HfTiSi4 (F222)

The starting structure is that of TiSi2 (Fddd), with 1/2 of the Ti replaced by Hf in one ordered arrangement.

Structure relaxed by PBE in the program GPAW. Relaxed separately: the machine-learned potential PET-OMat-S.

Computing times, on virtual CPUs of a shared server
Method | k-points | One run
PBE (GPAW) | 9×9×9 | 3.1 min on 4 CPUs
r2SCAN (VASP) | 9×9×9 | not given
PET-OMat-S | n/a | 1.1 s on 1 CPU
One run is the wall time to compute the 6-atom cell from scratch, at fixed geometry with those k-points, plus any analysis of its bands, orbitals and charges, which differs between methods.

The density of states is a broadened average over interpolated bands, and can be 20% or more from the value at the Fermi level itself. The k-mesh alone can make changes of about 3% in the density of states, so its trend here is hardly resolved.

The crystal is orthorhombic (F222). Its primitive cell in extended XYZ format, in Å:
6
Lattice="0 4.2317 4.3935 2.4715 0 4.3935 2.4715 4.2317 0" pbc="T T T"
Si 2.472 7.109 4.393
Si 2.472 1.354 4.393
Si 1.236 0.791 2.197
Si 1.236 3.441 2.197
Ti 3.707 6.348 6.59
Hf 2.472 4.232 4.393

Formation energy (eV/atom): PBE gives −0.504, PET-OMat-S gives −0.484
Volume per atom (Å³): PBE gives 15.32, PET-OMat-S gives 15.27
Bulk modulus (GPa): PET-OMat-S gives 134
Density of states at E_F (states/eV per atom): PBE gives 0.35

It has no band gap in PBE, and the states at the Fermi level are mainly Ti d, Hf d and Si p.

At 0 K, PET-OMat-S finds no imaginary vibration in a supercell of 48 atoms.